Relaxed structures: CaC2N2Se2

In CaC2N2Se2, every Ca atom was replaced by Sr, Cd or Ba. Each began in the structure of CaC2N2Se2, and the atoms and the lattice relaxed within its symmetry.

CaC2N2Se2 (C2/c), relaxed in r2SCAN (our DFT code):
{"group": "C2/c", "cell": {"a": 10.192, "b": 6.58, "c": 7.898, "beta": 90.1}, "sites": [["C", "8f", 0.1111, 0.3486, 0.8998], ["Ca", "4e", 0, 0.0876, 0.25], ["N", "8f", 0.0533, 0.2054, 0.9488], ["Se", "8f", 0.201, 0.4393, 0.3248]]}

CaC2N2Se2 (C2/c), relaxed in PBEsol+D3(BJ) (VASP):
{"group": "C2/c", "cell": {"a": 9.78, "b": 6.461, "c": 7.665, "beta": 91.67}, "sites": [["C", "8f", 0.1134, 0.3577, 0.9019], ["Ca", "4e", 0, 0.0839, 0.25], ["N", "8f", 0.052, 0.2117, 0.9521], ["Se", "8f", 0.2076, 0.4272, 0.3265]]}

CaC2N2Se2 (C2/c), relaxed in LDA (SIESTA):
{"group": "C2/c", "cell": {"a": 9.713, "b": 6.465, "c": 7.57, "beta": 92.01}, "sites": [["C", "8f", 0.1134, 0.3579, 0.9026], ["Ca", "4e", 0, 0.082, 0.25], ["N", "8f", 0.0513, 0.2086, 0.9531], ["Se", "8f", 0.2087, 0.4249, 0.3272]]}

SrC2N2Se2 (C2/c), relaxed in LDA (SIESTA):
{"group": "C2/c", "cell": {"a": 9.996, "b": 6.663, "c": 7.83, "beta": 93.05}, "sites": [["C", "8f", 0.117, 0.3604, 0.9015], ["N", "8f", 0.0545, 0.2176, 0.9481], ["Se", "8f", 0.2117, 0.4289, 0.3333], ["Sr", "4e", 0, 0.0895, 0.25]]}

CdC2N2Se2 (C2/c), unstable to distortion according to a learned potential, relaxed in PBEsol (our DFT code):
{"group": "C2/c", "cell": {"a": 13.625, "b": 5.587, "c": 7.449, "beta": 94.98}, "sites": [["C", "8f", 0.1007, 0.3852, 0.1281], ["Cd", "4e", 0, 0.108, 0.75], ["N", "8f", 0.0592, 0.2049, 0.086], ["Se", "8f", 0.1655, 0.344, 0.6814]]}

CdC2N2Se2 (C2/c), unstable to distortion according to a learned potential, relaxed in LDA (SIESTA):
{"group": "C2/c", "cell": {"a": 13.671, "b": 5.395, "c": 6.853, "beta": 100.98}, "sites": [["C", "8f", 0.1051, 0.41, 0.6278], ["Cd", "4e", 0, 0.093, 0.25], ["N", "8f", 0.058, 0.2225, 0.5798], ["Se", "8f", 0.1751, 0.3109, 0.1845]]}

BaC2N2Se2 (C2/c), relaxed in PBEsol (our DFT code):
{"group": "C2/c", "cell": {"a": 10.879, "b": 6.832, "c": 8.509, "beta": 90.51}, "sites": [["Ba", "4e", 0, 0.0999, 0.25], ["C", "8f", 0.1188, 0.3529, 0.6031], ["N", "8f", 0.0599, 0.2186, 0.5569], ["Se", "8f", 0.2076, 0.4459, 0.1733]]}

SrC2N2Se2 (C2/c), held on the lattice of CaC2N2Se2, relaxed in r2SCAN (our DFT code):
{"group": "C2/c", "cell": {"a": 10.191, "b": 6.583, "c": 7.897, "beta": 90.07}, "sites": [["C", "8f", 0.114, 0.3605, 0.8998], ["N", "8f", 0.0516, 0.2212, 0.9457], ["Se", "8f", 0.209, 0.4315, 0.3294], ["Sr", "4e", 0, 0.0914, 0.25]]}

SrC2N2Se2 (C2/c), held on the lattice of CaC2N2Se2, relaxed in PBEsol (our DFT code):
{"group": "C2/c", "cell": {"a": 10.103, "b": 6.486, "c": 7.774, "beta": 90.35}, "sites": [["C", "8f", 0.1157, 0.3651, 0.9002], ["N", "8f", 0.0511, 0.224, 0.9471], ["Se", "8f", 0.2126, 0.4243, 0.3298], ["Sr", "4e", 0, 0.0892, 0.25]]}

SrC2N2Se2 (C2/c), held on the lattice of CaC2N2Se2, relaxed in LDA (SIESTA):
{"group": "C2/c", "cell": {"a": 9.716, "b": 6.465, "c": 7.569, "beta": 92.0}, "sites": [["C", "8f", 0.1155, 0.3705, 0.9009], ["N", "8f", 0.0476, 0.2263, 0.9479], ["Se", "8f", 0.2167, 0.4173, 0.3313], ["Sr", "4e", 0, 0.087, 0.25]]}
